Relaxed structures: Ag6Al

In Ag6Al, one Ag atom in 24 (next to 11 Ag and 1 Al) was replaced by Pt or Au. All runs used one cell of 28 atoms, in which the atoms and the lattice relaxed.

Ag6Al (C2/m), relaxed in PBEsol:
{"group": "C2/m", "cell": {"a": 9.029, "b": 4.054, "c": 6.342, "beta": 98.18}, "sites": [["Ag", "4i", 0.067, 0.5, 0.7177], ["Ag", "4i", 0.1434, 0, 0.4216], ["Ag", "4i", 0.2176, 0.5, 0.1403], ["Al", "2a", 0, 0, 0]]}

Ag6Al (C2/m), relaxed in r2SCAN+SOC:
{"group": "C2/m", "cell": {"a": 9.107, "b": 4.101, "c": 6.406, "beta": 98.26}, "sites": [["Ag", "4i", 0.0665, 0.5, 0.719], ["Ag", "4i", 0.1432, 0, 0.421], ["Ag", "4i", 0.2182, 0.5, 0.1406], ["Al", "2a", 0, 0, 0]]}

Ag6Al (C2/m), relaxed in HSE06:
{"group": "C2/m", "cell": {"a": 9.186, "b": 4.125, "c": 6.456, "beta": 98.25}, "sites": [["Ag", "4i", 0.0666, 0.5, 0.7191], ["Ag", "4i", 0.1431, 0, 0.4207], ["Ag", "4i", 0.2182, 0.5, 0.1403], ["Al", "2a", 0, 0, 0]]}

Ag6Al (C2/m), relaxed in HSE12s:
{"group": "C2/m", "cell": {"a": 9.21, "b": 4.132, "c": 6.476, "beta": 98.25}, "sites": [["Ag", "4i", 0.0667, 0.5, 0.7192], ["Ag", "4i", 0.143, 0, 0.4211], ["Ag", "4i", 0.2181, 0.5, 0.1404], ["Al", "2a", 0, 0, 0]]}

Pt substituting for Ag (next to 11 Ag and 1 Al) in Ag6Al (C2/m), 1 in 24, relaxed in r2SCAN:
28
Lattice="-0.8727 4.1187 6.3087 -0.8727 -4.1187 6.3087 9.0887 0 -0.0674" pbc="T T T"
Al 0.056 0 0.147
Ag 6.381 0 0.835
Ag 3.661 0 1.735
Pt 0.886 0 2.521
Ag 2.712 -2.023 3.614
Ag 7.307 0 3.575
Ag 2.712 2.023 3.614
Ag -0.016 -2.043 4.524
Ag 4.545 0 4.493
Ag -0.016 2.043 4.524
Ag 6.367 -2.063 5.383
Ag 1.806 0 5.371
Ag 6.367 2.063 5.383
Al 8.214 0 6.232
Al 3.686 -2.046 6.261
Al 3.686 2.046 6.261
Ag 1.004 -2.027 7.174
Ag 5.538 0 7.164
Ag 1.004 2.027 7.174
Ag 7.356 -2.019 8.038
Ag 2.83 0 8.046
Ag 7.356 2.019 8.038
Ag 4.596 -2.065 8.93
Ag 4.596 2.065 8.93
Ag 0.07 0 8.97
Ag 6.416 0 9.961
Ag 3.626 0 10.792
Ag 0.935 0 11.699

Pt substituting for Ag (next to 11 Ag and 1 Al) in Ag6Al (C2/m), 1 in 24, relaxed in PBEsol:
28
Lattice="-0.8656 4.0647 6.2526 -0.8656 -4.0647 6.2526 9.0058 0 -0.0681" pbc="T T T"
Al 0.05 0 0.128
Ag 6.32 0 0.829
Ag 3.625 0 1.728
Pt 0.888 0 2.527
Ag 7.235 0 3.543
Ag 2.69 -2.003 3.58
Ag 2.69 2.003 3.58
Ag 4.506 0 4.442
Ag -0.011 -2.019 4.475
Ag -0.011 2.019 4.475
Ag 6.312 -2.038 5.333
Ag 1.797 0 5.328
Ag 6.312 2.038 5.333
Al 3.649 -2.021 6.206
Al 8.138 0 6.174
Al 3.649 2.021 6.206
Ag 0.984 -2.005 7.11
Ag 5.481 0 7.094
Ag 0.984 2.005 7.11
Ag 7.284 -2 7.97
Ag 2.795 0 7.983
Ag 7.284 2 7.97
Ag 4.557 -2.037 8.852
Ag 0.067 0 8.892
Ag 4.557 2.037 8.852
Ag 6.353 0 9.857
Ag 3.599 0 10.691
Ag 0.929 0 11.601

Pt substituting for Ag (next to 11 Ag and 1 Al) in Ag6Al (C2/m), 1 in 24, relaxed in r2SCAN+SOC:
28
Lattice="-0.873 4.1151 6.3074 -0.873 -4.1151 6.3074 9.0855 0 -0.0683" pbc="T T T"
Al 0.057 0 0.146
Ag 6.377 0 0.834
Ag 3.658 0 1.735
Pt 0.887 0 2.526
Ag 2.71 -2.021 3.613
Ag 7.304 0 3.573
Ag 2.71 2.021 3.613
Ag -0.017 -2.042 4.522
Ag 4.544 0 4.491
Ag -0.017 2.042 4.522
Ag 6.364 -2.062 5.381
Ag 1.805 0 5.371
Ag 6.364 2.062 5.381
Al 8.21 0 6.229
Al 3.684 -2.044 6.259
Al 3.684 2.044 6.259
Ag 1.001 -2.027 7.173
Ag 5.537 0 7.162
Ag 1.001 2.027 7.173
Ag 7.354 -2.019 8.036
Ag 2.828 0 8.044
Ag 7.354 2.019 8.036
Ag 4.594 -2.064 8.928
Ag 4.594 2.064 8.928
Ag 0.069 0 8.967
Ag 6.413 0 9.957
Ag 3.623 0 10.789
Ag 0.934 0 11.697

Pt substituting for Ag (next to 11 Ag and 1 Al) in Ag6Al (C2/m), 1 in 24, relaxed in HSE06:
28
Lattice="-0.8586 4.1659 6.3149 -0.8586 -4.1659 6.3149 9.1561 0 -0.0378" pbc="T T T"
Al 0.064 0 0.169
Ag 6.437 0 0.854
Ag 3.69 0 1.751
Pt 0.899 0 2.511
Ag 2.741 -2.043 3.631
Ag 7.377 0 3.602
Ag 2.741 2.043 3.631
Ag -0.003 -2.061 4.528
Ag 4.589 0 4.52
Ag -0.003 2.061 4.528
Ag 6.422 -2.081 5.411
Ag 1.82 0 5.378
Ag 6.422 2.081 5.411
Al 3.734 -2.069 6.281
Al 8.296 0 6.265
Al 3.734 2.069 6.281
Ag 1.043 -2.053 7.19
Ag 5.618 0 7.202
Ag 1.043 2.053 7.19
Ag 7.443 -2.044 8.074
Ag 2.88 0 8.057
Ag 7.443 2.044 8.074
Ag 4.659 -2.089 8.953
Ag 0.099 0 8.977
Ag 4.659 2.089 8.953
Ag 6.501 0 10.015
Ag 3.685 0 10.819
Ag 0.97 0 11.717

Pt substituting for Ag (next to 11 Ag and 1 Al) in Ag6Al (C2/m), 1 in 24, relaxed in HSE12s:
28
Lattice="-0.8555 4.1798 6.3198 -0.8555 -4.1798 6.3198 9.182 0 -0.0298" pbc="T T T"
Al 0.068 0 0.181
Ag 6.457 0 0.861
Ag 3.7 0 1.754
Pt 0.901 0 2.507
Ag 2.752 -2.049 3.633
Ag 7.404 0 3.608
Ag 2.752 2.049 3.633
Ag 0.002 -2.066 4.532
Ag 4.606 0 4.529
Ag 0.002 2.066 4.532
Ag 6.445 -2.086 5.421
Ag 1.829 0 5.38
Ag 6.445 2.086 5.421
Al 3.75 -2.076 6.29
Al 8.325 0 6.278
Al 3.75 2.076 6.29
Ag 1.053 -2.06 7.197
Ag 5.64 0 7.216
Ag 1.053 2.06 7.197
Ag 7.47 -2.05 8.088
Ag 2.894 0 8.064
Ag 7.47 2.05 8.088
Ag 4.678 -2.096 8.967
Ag 0.106 0 8.985
Ag 4.678 2.096 8.967
Ag 6.531 0 10.034
Ag 3.705 0 10.833
Ag 0.983 0 11.726

Au substituting for Ag (next to 11 Ag and 1 Al) in Ag6Al (C2/m), 1 in 24, relaxed in r2SCAN:
28
Lattice="-0.8805 4.1144 6.3357 -0.8805 -4.1144 6.3357 9.1082 0 -0.0765" pbc="T T T"
Al 0.02 0 0.047
Ag 6.414 0 0.835
Ag 3.702 0 1.738
Au 0.916 0 2.594
Ag 2.736 -2.048 3.638
Ag 7.296 0 3.608
Ag 2.736 2.048 3.638
Ag 4.538 0 4.512
Ag -0.031 -2.058 4.554
Ag -0.031 2.058 4.554
Ag 6.368 -2.062 5.393
Ag 1.807 0 5.402
Ag 6.368 2.062 5.393
Al 3.682 -2.053 6.294
Al 8.221 0 6.268
Al 3.682 2.053 6.294
Ag 0.997 -2.034 7.199
Ag 5.534 0 7.177
Ag 0.997 2.034 7.199
Ag 7.363 -2.032 8.055
Ag 2.824 0 8.08
Ag 7.363 2.032 8.055
Ag 4.603 -2.06 8.958
Ag 0.058 0 9
Ag 4.603 2.06 8.958
Ag 6.412 0 9.957
Ag 3.636 0 10.842
Ag 0.927 0 11.753

Au substituting for Ag (next to 11 Ag and 1 Al) in Ag6Al (C2/m), 1 in 24, relaxed in PBEsol:
28
Lattice="-0.8635 4.0663 6.2699 -0.8635 -4.0663 6.2699 9.0254 0 -0.0629" pbc="T T T"
Al 0.015 0 0.035
Ag 6.353 0 0.835
Ag 3.665 0 1.735
Au 0.915 0 2.586
Ag 2.716 -2.026 3.603
Ag 7.232 0 3.577
Ag 2.716 2.026 3.603
Ag -0.018 -2.033 4.499
Ag 4.507 0 4.464
Ag -0.018 2.033 4.499
Ag 6.321 -2.038 5.346
Ag 6.321 2.038 5.346
Ag 1.805 0 5.357
Al 3.657 -2.029 6.236
Al 8.157 0 6.213
Al 3.657 2.029 6.236
Ag 0.991 -2.014 7.128
Ag 5.491 0 7.109
Ag 0.991 2.014 7.128
Ag 7.304 -2.013 7.988
Ag 2.804 0 8.011
Ag 7.304 2.013 7.988
Ag 4.576 -2.035 8.876
Ag 0.07 0 8.91
Ag 4.576 2.035 8.876
Ag 6.366 0 9.857
Ag 3.626 0 10.731
Ag 0.94 0 11.637

Au substituting for Ag (next to 11 Ag and 1 Al) in Ag6Al (C2/m), 1 in 24, relaxed in r2SCAN+SOC:
28
Lattice="-0.8805 4.1151 6.3305 -0.8805 -4.1151 6.3305 9.0993 0 -0.0778" pbc="T T T"
Al 0.022 0 0.051
Ag 6.405 0 0.833
Ag 3.695 0 1.736
Au 0.914 0 2.588
Ag 2.732 -2.046 3.635
Ag 7.29 0 3.603
Ag 2.732 2.046 3.635
Ag -0.031 -2.057 4.549
Ag 4.534 0 4.508
Ag -0.031 2.057 4.549
Ag 6.36 -2.063 5.387
Ag 1.803 0 5.396
Ag 6.36 2.063 5.387
Al 3.678 -2.052 6.288
Al 8.212 0 6.262
Al 3.678 2.052 6.288
Ag 0.996 -2.035 7.194
Ag 5.53 0 7.172
Ag 0.996 2.035 7.194
Ag 7.355 -2.034 8.048
Ag 7.355 2.034 8.048
Ag 2.82 0 8.072
Ag 4.597 -2.061 8.95
Ag 0.056 0 8.991
Ag 4.597 2.061 8.95
Ag 6.405 0 9.949
Ag 3.629 0 10.831
Ag 0.923 0 11.741

Au substituting for Ag (next to 11 Ag and 1 Al) in Ag6Al (C2/m), 1 in 24, relaxed in HSE06:
28
Lattice="-0.8918 4.1327 6.3865 -0.8918 -4.1327 6.3865 9.181 0 -0.0833" pbc="T T T"
Al 0.025 0 0.055
Ag 6.46 0 0.834
Ag 3.723 0 1.753
Au 0.92 0 2.611
Ag 7.355 0 3.63
Ag 2.753 -2.053 3.665
Ag 2.753 2.053 3.665
Ag 4.572 0 4.548
Ag -0.031 -2.064 4.587
Ag -0.031 2.064 4.587
Ag 6.416 -2.071 5.433
Ag 1.815 0 5.443
Ag 6.416 2.071 5.433
Al 3.708 -2.063 6.342
Al 8.282 0 6.311
Al 3.708 2.063 6.342
Ag 5.577 0 7.231
Ag 0.998 -2.046 7.255
Ag 0.998 2.046 7.255
Ag 7.417 -2.045 8.115
Ag 2.84 0 8.137
Ag 7.417 2.045 8.115
Ag 4.633 -2.07 9.025
Ag 4.633 2.07 9.025
Ag 0.052 0 9.068
Ag 6.458 0 10.036
Ag 3.658 0 10.922
Ag 0.928 0 11.847

Au substituting for Ag (next to 11 Ag and 1 Al) in Ag6Al (C2/m), 1 in 24, relaxed in HSE12s:
28
Lattice="-0.892 4.1463 6.3988 -0.892 -4.1463 6.3988 9.198 0 -0.0814" pbc="T T T"
Al 0.027 0 0.061
Ag 6.471 0 0.838
Ag 3.728 0 1.756
Au 0.921 0 2.614
Ag 7.372 0 3.637
Ag 2.76 -2.059 3.67
Ag 2.76 2.059 3.67
Ag -0.028 -2.07 4.596
Ag 4.584 0 4.557
Ag -0.028 2.07 4.596
Ag 6.43 -2.078 5.445
Ag 6.43 2.078 5.445
Ag 1.82 0 5.452
Al 8.298 0 6.325
Al 3.716 -2.068 6.355
Al 3.716 2.068 6.355
Ag 5.589 0 7.248
Ag 1.001 -2.052 7.27
Ag 1.001 2.052 7.27
Ag 7.431 -2.052 8.133
Ag 7.431 2.052 8.133
Ag 2.845 0 8.154
Ag 4.642 -2.076 9.045
Ag 4.642 2.076 9.045
Ag 0.052 0 9.087
Ag 6.474 0 10.057
Ag 3.667 0 10.946
Ag 0.932 0 11.868
